Relaxed structures: CuO2

In CuO2, every Cu atom was replaced by Ni, Ag or Au. Each began in the structure of CuO2, and the atoms and the lattice relaxed within its symmetry.

CuO2 (Cmcm), unstable to distortion according to a learned potential, relaxed in PBE+D3(BJ):
{"group": "Cmcm", "cell": {"a": 2.824, "b": 9.769, "c": 4.204}, "sites": [["Cu", "4c", 0, 0.1574, 0.25], ["O", "4c", 0, 0.2132, 0.75], ["O", "4c", 0, 0.4686, 0.75]]}

CuO2 (Cmcm), unstable to distortion according to a learned potential, relaxed in r2SCAN+rVV10:
{"group": "Cmcm", "cell": {"a": 2.756, "b": 9.601, "c": 4.279}, "sites": [["Cu", "4c", 0, 0.1561, 0.25], ["O", "4c", 0, 0.2153, 0.75], ["O", "4c", 0, 0.4705, 0.75]]}

NiO2 (Cmcm), unstable to distortion according to a learned potential, relaxed in PBE+D3(BJ):
{"group": "Cmcm", "cell": {"a": 2.775, "b": 10.162, "c": 3.964}, "sites": [["Ni", "4c", 0, 0.1651, 0.25], ["O", "4c", 0, 0.2059, 0.75], ["O", "4c", 0, 0.4513, 0.75]]}

NiO2 (Cmcm), unstable to distortion according to a learned potential, relaxed in r2SCAN+rVV10:
{"group": "Cmcm", "cell": {"a": 2.741, "b": 9.78, "c": 3.931}, "sites": [["Ni", "4c", 0, 0.1644, 0.25], ["O", "4c", 0, 0.2034, 0.75], ["O", "4c", 0, 0.4576, 0.75]]}

AgO2 (Cmcm), unstable to distortion according to a learned potential, relaxed in PBE+D3(BJ):
{"group": "Cmcm", "cell": {"a": 3.066, "b": 10.311, "c": 4.563}, "sites": [["Ag", "4c", 0, 0.1452, 0.25], ["O", "4c", 0, 0.2255, 0.75], ["O", "4c", 0, 0.4836, 0.75]]}

AgO2 (Cmcm), unstable to distortion according to a learned potential, relaxed in r2SCAN+rVV10:
{"group": "Cmcm", "cell": {"a": 3.035, "b": 10.079, "c": 4.506}, "sites": [["Ag", "4c", 0, 0.1433, 0.25], ["O", "4c", 0, 0.2252, 0.75], ["O", "4c", 0, 0.488, 0.75]]}

AuO2 (Cmcm), relaxed in PBE+D3(BJ):
{"group": "Cmcm", "cell": {"a": 3.035, "b": 10.81, "c": 5.167}, "sites": [["Au", "4c", 0, 0.1384, 0.25], ["O", "4c", 0, 0.2436, 0.75], ["O", "4c", 0, 0.4791, 0.75]]}

AuO2 (Cmcm), relaxed in r2SCAN+rVV10:
{"group": "Cmcm", "cell": {"a": 3.016, "b": 10.373, "c": 4.979}, "sites": [["Au", "4c", 0, 0.1372, 0.25], ["O", "4c", 0, 0.2401, 0.75], ["O", "4c", 0, 0.4851, 0.75]]}

NiO2 (Cmcm), held on the lattice of CuO2, relaxed in PBE+D3(BJ):
{"group": "Cmcm", "cell": {"a": 2.824, "b": 9.768, "c": 4.204}, "sites": [["Ni", "4c", 0, 0.1653, 0.25], ["O", "4c", 0, 0.2052, 0.75], ["O", "4c", 0, 0.454, 0.75]]}

NiO2 (Cmcm), held on the lattice of CuO2, relaxed in r2SCAN+rVV10:
{"group": "Cmcm", "cell": {"a": 2.756, "b": 9.6, "c": 4.28}, "sites": [["Ni", "4c", 0, 0.1656, 0.25], ["O", "4c", 0, 0.2036, 0.75], ["O", "4c", 0, 0.4565, 0.75]]}
